Computed properties of SrCaZn2Sn2 (P3m1)

The starting structure is a calculated one from the Open Quantum Materials Database.

Method
Structure relaxed by PBEsol in our DFT code. Also run on that structure: the hybrid HSE06 (our DFT code) and TASK (VASP). Relaxed separately: the machine-learned potential PET-OMAD-S.

Computing times, on virtual CPUs of a shared AMD EPYC server
Method | k-points | One run
PBEsol (our DFT code) | 10×10×5 | 38 s on 1 CPU
r2SCAN (our DFT code) | 10×10×5 | 50 s on 1 CPU
TASK (VASP) | 10×10×5 | not given
HSE06 (our DFT code) | 10×10×5 | 2.6 min on 8 CPUs
PET-OMAD-S | n/a | under 1 s on 1 CPU
One run is the wall time to compute the 6-atom cell from scratch, at fixed geometry with those k-points, plus any analysis of its bands, orbitals and charges, which differs between methods.

HSE06 tends to make a metal's bands too wide and its moments too large, so a GGA is often nearer to measurement. TASK is a meta-GGA for band gaps, whose exchange depends strongly on the kinetic energy density, with LDA correlation. The density of states is a broadened average over interpolated bands, and can be 20% or more from the value at the Fermi level itself.

Structure
{"space_group": "P3m1 (No. 156)", "abc_angstrom": [4.653, 4.653, 7.79], "angles": [90, 90, 120], "sites": [["Ca", "1a", 0, 0, 0.4971], ["Zn", "1b", 0.3333, 0.6667, 0.3161], ["Zn", "1c", 0.6667, 0.3333, 0.7774], ["Sr", "1a", 0, 0, 0.9998], ["Sn", "1b", 0.3333, 0.6667, 0.7104], ["Sn", "1c", 0.6667, 0.3333, 0.2358]]}

Properties
Property | Method and value
Formation energy (eV/atom) | PBEsol gives −0.543, PET-OMAD-S gives −0.541
Volume per atom (Å³) | PBEsol gives 24.34, PET-OMAD-S gives 24.21
Bulk modulus (GPa) | PBEsol gives 45, PET-OMAD-S gives 45
Density of states at E_F (states/eV per atom) | PBEsol gives 0.14, HSE06 gives 0.08, TASK gives 0.06
Shear modulus (GPa) | PBEsol gives 34, PET-OMAD-S gives 32
Debye temperature from elasticity (K) | PBEsol gives 277, PET-OMAD-S gives 272
Highest phonon at Γ (cm⁻¹) | PBEsol gives 194, PET-OMAD-S gives 190

It has no band gap in PBEsol. It has none in HSE06 either.

Stability
At 0 K, PBEsol finds no imaginary vibration at the zone centre. r2SCAN in our DFT code relaxes the crystal into a higher symmetry, or very nearly so.